Relaxed structures: MoCrAl

In MoCrAl, every Cr atom was replaced by V, Mn or W. Each began in the structure of MoCrAl, and the atoms and the lattice relaxed within its symmetry.

MoWAl (I4mm), held on the lattice of MoCrAl, relaxed in PBEsol (GPAW):
{"group": "I4mm", "cell": {"a": 3.067, "c": 8.797}, "sites": [["Al", "2a", 0, 0, 0.0009], ["Mo", "2a", 0, 0, 0.673], ["W", "2a", 0, 0, 0.3261]]}
